Crystal record: LiAlGe (I41md)

LiAlGe was modelled from LaAlGe (I41md) by replacing La by Li.

How was it computed?
We optimised the atoms and lattice with plane-wave PBEsol, keeping the symmetry. For comparison we relaxed it with the machine-learned potential PET-OMat-S.

Computing times, on virtual CPUs of a shared Intel Xeon (Granite Rapids) server
Method | k-points | One run
PBEsol | 8×8×8 | 22 s on 1 CPU
r2SCAN | 8×8×8 | 3.8 min on 1 CPU
PET-OMat-S | n/a | under 1 s on 1 CPU
One run is the wall time to compute the 6-atom cell from scratch, at fixed geometry with those k-points, plus any analysis of its bands, orbitals and charges, which differs between methods.

A machine-learned potential finds that this structure, once disturbed, distorts and gains at least 98 meV per atom. The plasma energy is the unscreened one, from the bands' slopes on the Fermi surface, which was sampled on a fine grid of its own, and not on the k-mesh. It is not the plasmon's energy, which is shifted by transitions between bands. Among metals that have been measured, Drude fits to optical data mostly come within 10% of such values for simple and noble metals. They are up to about 40% lower for transition metals and their compounds, and lower still for strongly correlated ones. The mean over directions is a root mean square, and can be far from the value in any one direction: here the values in the basal plane and along c differ by a factor of up to 1.5. The product ρλ of resistivity and mean free path follows from the Fermi surface alone, which was sampled on a fine grid of its own, and not on the k-mesh. It assumes one mean free path λ for all electrons, and gives neither ρ nor λ by itself. The smaller it is, the less resistivity a thin film's or wire's surfaces add. As a guide to real films it is rough: among metals that have been measured, fits to resistivity against thickness match it for some, and are larger for most, at times tenfold. The mean over directions is a harmonic one, and can be far from the value in any one direction: here the values in the basal plane and along c differ by a factor of up to 1.8.

Where are the atoms?
{"space_group": "I41md (No. 109)", "abc_angstrom": [4.06, 4.06, 14.81], "angles": [90, 90, 90], "sites": [["Al", "4a", 0, 0, 0.8341], ["Ge", "4a", 0, 0, 0.67], ["Li", "4a", 0, 0, 0.2444]]}

What is known of its stability?
At 0 K, PBEsol finds a vibration that is very soft or unstable.

What does the calculation predict?
Property | Method and value
Formation energy (eV/atom) | PBEsol gives −0.025, PET-OMat-S gives −0.050
Volume per atom (Å³) | PBEsol gives 20.34, PET-OMat-S gives 20.74
Drude plasma energy (mean over directions), in eV | PBEsol gives 4.66
Resistivity times mean free path, ρλ (mean over directions), in 10⁻¹⁶ Ω m² | PBEsol gives 16.3

It has no band gap in PBEsol.